SnZn2SeTe2 (P-3m1)

This crystal was modelled from SnGe2SeTe2 (P-3m1; itself made from Ge3SeTe2 by substitution) by replacing Ge by Zn.

We optimised the atoms and lattice with plane-wave r2SCAN in VASP, keeping the symmetry. For comparison we relaxed it with PBEsol (GPAW), the machine-learned potential PET-OMat-S and LDA (VASP).

Computing times, on virtual CPUs of a shared AMD EPYC server
Method | k-points | One run
r2SCAN (VASP) | 11×11×4 | not given
r2SCAN (GPAW) | 11×11×4 | 5.2 min on 6 CPUs
PBEsol (GPAW) | 11×11×4 | 5 min on 2 CPUs
LDA (VASP) | 11×11×4 | not given
TPSS (VASP) | 11×11×4 | not given
HSE06 (VASP) | 6×6×2 | not given
PET-OMat-S | n/a | under 1 s on 1 CPU
One run is the wall time to compute the 6-atom cell from scratch, at fixed geometry with those k-points, plus any analysis of its bands, orbitals and charges, which differs between methods.

A machine-learned potential finds that this structure, once disturbed, distorts and gains at least 88 meV per atom. The density of states is a broadened average over interpolated bands, and can be 20% or more from the value at the Fermi level itself.

{"space_group": "P-3m1 (No. 164)", "abc_angstrom": [4.093, 4.093, 10.096], "angles": [90, 90, 120], "sites": [["Zn", "2d", 0.3333, 0.6667, 0.1428], ["Se", "1a", 0, 0, 0], ["Sn", "1b", 0, 0, 0.5], ["Te", "2d", 0.6667, 0.3333, 0.3032]]}

Method | Formation energy (eV/atom) | Volume per atom (Å³) | Bulk modulus (GPa) | Density of states at E_F (states/eV per atom)
r2SCAN | −0.291 | 24.42 | n/a | 0.17
PBEsol | −0.253 | 23.45 | n/a | 0.20
PET-OMat-S | −0.256 | 24.99 | 51 | n/a
LDA | −0.246 | 23.01 | n/a | 0.20

It has no band gap in r2SCAN.

At 0 K, PET-OMat-S finds it unstable, with imaginary vibration at the zone centre (down to 66i cm⁻¹).